Hf2TaWSi2 (P21/m)

This crystal was derived from HfWSi (Pnma) by making a 4 + 4 superlattice of W and Ta (100) planes.

Method
We optimised the atoms and lattice with plane-wave r2SCAN in VASP, keeping the symmetry. For comparison we relaxed it with the machine-learned potential PET-OMat-S.

Computing times, on virtual CPUs of a shared Intel Xeon server
Method | k-points | One run
r2SCAN (VASP) | 8×4×2 | 3.5 min on 16 CPUs
PET-OMat-S | n/a | under 1 s on 1 CPU
One run is the wall time to compute the 24-atom cell from scratch, at fixed geometry with those k-points, plus any analysis of its bands, orbitals and charges, which differs between methods.

Optical values are for the mean permittivity over polarisations, from direct transitions, broadened by 0.1 eV or more, and lack excitons, local fields and phonons. They have a k-mesh of their own (12×6×4), which can leave them a few per cent off. Free electrons have Gaussian fillings of 0.2 eV here, and an assumed damping of 0.1 eV. In tests on known metals, the reflectance of orange or red light was typically 5 points off, but up to 30 in coloured ones such as copper and gold. In tests on known crystals, the index and extinction at 193 nm were typically 0.1 off, and at times 0.6. The density of states is a broadened average over interpolated bands, and can be 20% or more from the value at the Fermi level itself.

Structure
data_Hf2TaWSi2
_symmetry_space_group_name_H-M 'P21/m'
_symmetry_Int_Tables_number 11
_cell_length_a 8.296
_cell_length_b 3.536
_cell_length_c 13.847
_cell_angle_alpha 90
_cell_angle_beta 90.08
_cell_angle_gamma 90
loop_
_atom_site_label
_atom_site_fract_x
_atom_site_fract_y
_atom_site_fract_z
Si1 0.3573 0.75 0.3777
Si2 0.6388 0.25 0.1208
Si3 0.8589 0.25 0.3702
Si4 0.1406 0.75 0.1269
Hf1 0.3321 0.25 0.731
Hf2 0.3347 0.25 0.2277
Hf3 0.166 0.25 0.48
Hf4 0.1667 0.25 0.9791
Ta1 0.0598 0.75 0.3132
W1 0.9393 0.25 0.1799
Ta2 0.5616 0.25 0.4321
W2 0.4405 0.75 0.0658

Properties
Property | Method and value
Formation energy (eV/atom) | r2SCAN gives −0.722, PET-OMat-S gives −0.654
Volume per atom (Å³) | r2SCAN gives 16.93, PET-OMat-S gives 17.19
Reflectance at 589 nm (%) | r2SCAN gives 52.0
Refractive index at 589 nm | r2SCAN gives 3.60
Extinction coefficient at 193 nm | r2SCAN gives 2.02
Bulk modulus (GPa) | PET-OMat-S gives 181
Density of states within 0.4 eV of E_F (states/eV per atom) | r2SCAN gives 0.27

It has no band gap in r2SCAN, and the states at the Fermi level are mainly Hf d, Ta d and W d.

Stability
At 0 K, PET-OMat-S finds no imaginary vibration in a supercell of 48 atoms.